Relaxed structures: Sc7NiBr12

One point defect at a time was put into Sc7NiBr12: Ni-on-Sc antisite (next to 6 Br); Sc vacancy (next to 5 Br and 1 Ni); Br vacancy (site 1 of 2). The perfect cell has 40 atoms. Its lattice was held, and the atoms relaxed.

Sc7NiBr12 (R-3), spin-polarized, relaxed in r2SCAN+rVV10:
{"group": "R-3", "cell": {"a": 13.788, "c": 9.424}, "sites": [["Br", "18f", 0.0213, 0.4352, 0.6608], ["Br", "18f", 0.0518, 0.8702, 0.3364], ["Ni", "3a", 0, 0, 0], ["Sc", "3b", 0, 0, 0.5], ["Sc", "18f", 0.0451, 0.8835, 0.8522]]}

A neutral Ni-on-Sc antisite (next to 6 Br) in Sc7NiBr12 (R-3), 40-atom cell, spin-polarized, relaxed in r2SCAN:
{"group": "R-3", "cell": {"a": 13.934, "c": 19.037}, "sites": [["Br", "18f", 0.0231, 0.4365, 0.4201], ["Br", "18f", 0.0241, 0.4377, 0.9208], ["Br", "18f", 0.0491, 0.8774, 0.5804], ["Br", "18f", 0.0506, 0.8742, 0.0825], ["Ni", "3b", 0, 0, 0.5], ["Ni", "6c", 0, 0, 0.2509], ["Sc", "3a", 0, 0, 0], ["Sc", "18f", 0.0445, 0.8841, 0.3256], ["Sc", "18f", 0.0446, 0.8833, 0.8211]]}

A neutral Ni-on-Sc antisite (next to 6 Br) in Sc7NiBr12 (R-3), 40-atom cell, spin-polarized, relaxed in PBEsol:
{"group": "R-3", "cell": {"a": 13.725, "c": 18.689}, "sites": [["Br", "18f", 0.0218, 0.4343, 0.42], ["Br", "18f", 0.0229, 0.4366, 0.9203], ["Br", "18f", 0.0502, 0.8757, 0.5797], ["Br", "18f", 0.0505, 0.8734, 0.0817], ["Ni", "3b", 0, 0, 0.5], ["Ni", "6c", 0, 0, 0.2512], ["Sc", "3a", 0, 0, 0], ["Sc", "18f", 0.0454, 0.884, 0.328], ["Sc", "18f", 0.0456, 0.8821, 0.8215]]}

A neutral Sc vacancy (next to 5 Br and 1 Ni) in Sc7NiBr12 (R-3), 40-atom cell, spin-polarized, relaxed in r2SCAN:
39
Lattice="0 -8.0449 -6.3456 6.9671 -4.0225 6.3456 -6.9671 -4.0225 6.3456" pbc="T T T"
Br -2.138 -8.687 -3.164
Br 0.501 -5.906 -3.154
Br 1.607 -9.558 -3.115
Sc -0.032 -8.047 -1.589
Br 2.068 -7.422 0.031
Br -1.606 -6.49 -0.009
Br 1.1 -3.758 0.021
Br 3.215 -11.126 0.054
Br -0.602 -10.128 0.054
Br -4.274 -9.268 0.071
Sc -5.01 -11.546 1.38
Sc 5.532 -10.721 1.384
Sc -0.457 -1.993 1.397
Sc 1.354 -9.399 1.836
Sc 0.476 -5.973 1.786
Sc -2.078 -8.489 1.862
Br -0.991 -4.215 3.024
Br 3.732 -9.032 3.104
Ni 0.067 -8.102 3.123
Br 0.995 -11.785 3.23
Br -2.764 -10.775 3.153
Br -3.707 -7.018 3.249
Br 2.744 -5.27 3.231
Sc -0.539 -10.06 4.609
Sc 2.011 -7.488 4.58
Sc 0.506 -14.175 4.97
Sc -5.427 -5.443 4.967
Sc 5.053 -4.589 4.968
Br 4.302 -6.844 6.236
Br -1.059 -12.395 6.278
Br 0.549 -6.005 6.274
Ni -6.95 -4.048 6.339
Br 1.588 -9.585 6.357
Br -2.059 -8.737 6.358
Br -3.245 -4.924 6.369
Sc -0.027 -8.016 7.825
Br -0.473 -10.137 9.478
Br 2.082 -7.433 9.46
Br -1.565 -6.549 9.469

A neutral Sc vacancy (next to 5 Br and 1 Ni) in Sc7NiBr12 (R-3), 40-atom cell, spin-polarized, relaxed in PBEsol:
39
Lattice="0 -7.9242 -6.2296 6.8626 -3.9621 6.2296 -6.8626 -3.9621 6.2296" pbc="T T T"
Br -2.102 -8.546 -3.073
Br 0.505 -5.816 -3.07
Br 1.572 -9.419 -3.028
Sc -0.034 -7.916 -1.515
Br -0.596 -10.004 0.029
Br 2.064 -7.312 0.01
Br -1.606 -6.364 -0.033
Br 1.085 -3.717 0.024
Br 3.139 -10.967 0.054
Br -4.203 -9.114 0.06
Sc -4.915 -11.365 1.377
Sc 5.427 -10.531 1.369
Sc -0.457 -1.983 1.391
Sc 0.455 -5.876 1.747
Sc 1.373 -9.293 1.778
Sc -2.054 -8.364 1.802
Br 3.714 -8.886 3.04
Br -1.009 -4.15 2.998
Br -2.723 -10.638 3.089
Ni 0.069 -7.983 3.053
Br 1.004 -11.637 3.162
Br -3.675 -6.917 3.194
Br 2.714 -5.174 3.161
Sc -0.518 -9.913 4.526
Sc 1.988 -7.37 4.515
Sc 4.954 -4.53 4.85
Sc 0.498 -13.938 4.855
Sc -5.337 -5.37 4.857
Br 4.228 -6.754 6.141
Br -1.05 -12.186 6.173
Br 1.581 -9.459 6.249
Br -2.05 -8.594 6.233
Br 0.538 -5.885 6.163
Ni -6.851 -3.984 6.226
Br -3.178 -4.856 6.255
Sc -0.027 -7.899 7.678
Br -0.476 -10.01 9.299
Br 2.073 -7.322 9.278
Br -1.558 -6.428 9.288

A neutral Br vacancy (site 1 of 2) in Sc7NiBr12 (R-3), 40-atom cell, spin-polarized, relaxed in r2SCAN:
39
Lattice="0 -8.0449 -6.3456 6.9671 -4.0225 6.3456 -6.9671 -4.0225 6.3456" pbc="T T T"
Br -2.139 -8.649 -3.181
Br 1.618 -9.595 -3.145
Br 0.545 -5.893 -3.14
Sc -0.009 -8.048 -1.569
Br -1.709 -6.546 -0.056
Ni -6.928 -12.045 0.012
Br 3.245 -11.066 0.019
Br -0.512 -10.187 0.01
Br 2.116 -7.391 0.015
Br -4.205 -9.333 0.061
Br 1.02 -3.752 0.089
Sc -5.005 -11.536 1.408
Sc 5.559 -10.64 1.402
Sc -0.475 -1.912 1.417
Sc 0.315 -6.166 1.688
Sc 1.453 -9.411 1.837
Sc -1.953 -8.602 1.825
Br -2.738 -10.847 3.122
Br 3.769 -8.966 3.12
Br -1.011 -4.287 3.085
Br 1.016 -11.788 3.223
Ni -0.014 -8.04 3.168
Br -3.776 -7.073 3.273
Sc -0.528 -9.975 4.599
Sc -1.417 -6.666 4.618
Sc 1.807 -7.677 4.838
Sc 0.552 -14.126 4.949
Sc -5.51 -5.421 4.948
Sc 5.133 -4.483 4.972
Br 4.193 -6.714 6.162
Br -1.043 -12.367 6.27
Br 0.54 -5.73 6.286
Br -3.196 -5.005 6.289
Br 1.601 -9.844 6.387
Br -2.19 -8.681 6.398
Sc 0.11 -8.017 7.669
Br -0.545 -10.105 9.496
Br 2.137 -7.437 9.475
Br -1.529 -6.54 9.468

A neutral Br vacancy (site 1 of 2) in Sc7NiBr12 (R-3), 40-atom cell, spin-polarized, relaxed in PBEsol (doubtful):
39
Lattice="0 -7.9242 -6.2296 6.8626 -3.9621 6.2296 -6.8626 -3.9621 6.2296" pbc="T T T"
Br 1.6 -9.462 -3.057
Br -2.129 -8.522 -3.096
Br 0.544 -5.778 -3.051
Sc -0.016 -7.922 -1.517
Br -1.723 -6.417 -0.093
Ni -6.82 -11.865 0.02
Br 3.168 -10.905 0.028
Br -0.536 -10.093 -0.032
Br 2.124 -7.285 -0.024
Br -4.141 -9.154 0.065
Br 1.038 -3.716 0.099
Sc -4.917 -11.348 1.423
Sc 5.471 -10.477 1.412
Sc -0.468 -1.902 1.421
Sc 0.314 -6.057 1.59
Sc 1.419 -9.296 1.712
Sc -1.929 -8.483 1.725
Br 3.717 -8.823 3.039
Br -1.007 -4.22 3.036
Br -2.698 -10.686 3.077
Ni -0.01 -7.923 3.104
Br 1.029 -11.63 3.159
Br -3.734 -6.975 3.199
Sc -0.5 -9.856 4.505
Sc -1.414 -6.532 4.511
Sc 1.842 -7.555 4.61
Sc 0.539 -13.896 4.857
Sc -5.406 -5.347 4.855
Sc 5.046 -4.421 4.874
Br 4.136 -6.642 6.063
Br -1.024 -12.142 6.173
Br 0.574 -5.744 6.22
Br -3.113 -4.924 6.185
Br 1.577 -9.582 6.316
Br -2.143 -8.536 6.274
Sc 0.037 -7.911 7.7
Br -0.566 -10.009 9.322
Br 2.129 -7.317 9.3
Br -1.565 -6.397 9.299

A neutral Br vacancy (site 1 of 2) in Sc7NiBr12 (R-3), 40-atom cell, spin-polarized, relaxed in r2SCAN+rVV10:
39
Lattice="0 -7.9604 -6.2827 6.8939 -3.9802 6.2827 -6.8939 -3.9802 6.2827" pbc="T T T"
Br 1.626 -9.524 -3.102
Br -2.154 -8.565 -3.13
Br 0.549 -5.791 -3.099
Sc -0.006 -7.963 -1.57
Br -1.689 -6.445 -0.069
Ni -6.865 -11.92 0.01
Br 3.175 -10.956 0.016
Br -0.517 -10.103 -0.007
Br -4.151 -9.215 0.045
Br 2.124 -7.311 -0.008
Br 1.036 -3.732 0.09
Sc -4.95 -11.406 1.409
Sc 5.485 -10.523 1.406
Sc -0.476 -1.905 1.418
Sc 0.337 -6.074 1.673
Sc 1.454 -9.319 1.797
Sc -1.934 -8.51 1.786
Br -2.711 -10.75 3.096
Br 3.76 -8.872 3.098
Ni -0.005 -7.95 3.135
Br -1.029 -4.224 3.068
Br 1.023 -11.683 3.179
Br -3.759 -7.006 3.228
Sc -0.517 -9.88 4.564
Sc -1.413 -6.586 4.586
Sc 1.808 -7.587 4.793
Sc 0.537 -13.965 4.888
Sc -5.445 -5.37 4.889
Sc 5.055 -4.45 4.91
Br 4.154 -6.677 6.135
Br -1.059 -12.214 6.213
Br 0.545 -5.646 6.241
Br -3.138 -4.942 6.234
Br 1.609 -9.755 6.335
Br -2.201 -8.598 6.345
Sc 0.101 -7.936 7.596
Br -0.555 -10.031 9.389
Br 2.137 -7.353 9.368
Br -1.544 -6.456 9.36
